Magnetic moments of NdCoSeO6 (P-31c)

The starting structure is that of YCrTeO6 (P-31c), with Y replaced by Nd, Cr replaced by Co, and Te replaced by Se.

Method
VASP relaxed the atoms and the lattice in PBE+U, with PBE PAW potentials (O, Co, Se, Nd_3), a 520 eV cutoff, Gaussian smearing of 0.05 eV, U = 3.32 eV on Co d and 5×5×2 k-points along the computed cell's own vectors. r2SCAN was run once at that geometry, with no U, from the same starting spins. The spins are collinear and spin–orbit coupling is left out, so no moment has an orbital part. An atom's moment is the part within a sphere round it, so the atoms' moments needn't add up to the cell's.

Computing times, on virtual CPUs of a shared Intel Xeon server
Method | k-points | Work | Runs | Total CPU time
PBE+U (VASP) | 5×5×2 | 1 cell of 18 atoms, relaxed | 9 | 41 min
r2SCAN (VASP) | 5×5×2 | 1 cell of 18 atoms, fixed geometry | 1 | 13 min
A total includes any relaxation, mostly from another method's geometry, and further runs for band edges, spin states, other properties or references, whose cells and meshes can differ.

The 4f electrons of Nd are frozen in the core, as in Nd³⁺, so no computed moment includes theirs. By Hund's rules the free ion has 3.27 μB, from spin and orbit together, and a crystal's field can lower that. The PBE+U formation energy is against the pure elements, each relaxed by the same method but with no U on Co. It includes the fitted corrections of Wang et al. (2021) that the Materials Project uses: −0.687 eV for each O and −1.638 eV for each Co. In a test on known compounds, such values lay typically 0.05 eV per atom from measured enthalpies, and over 0.18 in one case of ten. It doesn't show whether the crystal is stable against other compounds.

Results
Property | Method and value
Net spin moment of the 18-atom cell, without the 4f electrons of Nd | PBE+U gives 0.00 μB, r2SCAN gives 0.00 μB
Formation energy | PBE+U gives −2.006 eV/atom
Volume | PBE+U gives 12.03 Å³ per atom

In PBE+U the state given has no atom with a moment of 0.1 μB or more, and a gap at the computed k-points. Its spins started with sizes of 0.6 μB on Co. The crystal was first relaxed from a start with parallel spins, and one other pattern of signs was then tried at that geometry. That ended with much the same moments as the first. An order that wasn't tried may lie lower. The same was done from high starting moments on Co, which ended 56 meV per atom higher, with up to 3.1 μB on Co. The relaxation kept the symmetry of the atoms and their starting spins. Any distortions of under 0.02 Å were then averaged out.

Structure
The crystal is trigonal (P-31c). Its 18-atom cell in JSON:
{"lattice_angstrom": [[4.9394, 0.0, 0.0], [-2.4697, 4.2776, 0.0], [0.0, 0.0, 10.2518]], "species": ["O", "O", "O", "O", "O", "O", "O", "O", "O", "O", "O", "O", "Co", "Co", "Se", "Se", "Nd", "Nd"], "fractional": [[0.6312, 0.6195, 0.3517], [0.9883, 0.3688, 0.3517], [0.3805, 0.0117, 0.3517], [0.3688, 0.3805, 0.6483], [0.0117, 0.6312, 0.6483], [0.6195, 0.9883, 0.6483], [0.3805, 0.3688, 0.1483], [0.9883, 0.6195, 0.1483], [0.6312, 0.0117, 0.1483], [0.6195, 0.6312, 0.8517], [0.0117, 0.3805, 0.8517], [0.3688, 0.9883, 0.8517], [0.3333, 0.6667, 0.25], [0.6667, 0.3333, 0.75], [0.3333, 0.6667, 0.75], [0.6667, 0.3333, 0.25], [0.0, 0.0, 0.5], [0.0, 0.0, 0.0]]}

Spin moments in μB, without the 4f electrons of Nd, in the same order of atoms:
PBE+U: 0.00 0.00 0.00 0.00 0.00 0.00 0.00 0.00 0.00 0.00 0.00 0.00 0.00 0.00 0.00 0.00 0.00 0.00
r2SCAN: 0.00 0.00 0.00 0.00 0.00 0.00 0.00 0.00 0.00 0.00 0.00 0.00 0.00 0.00 0.00 0.00 0.00 0.00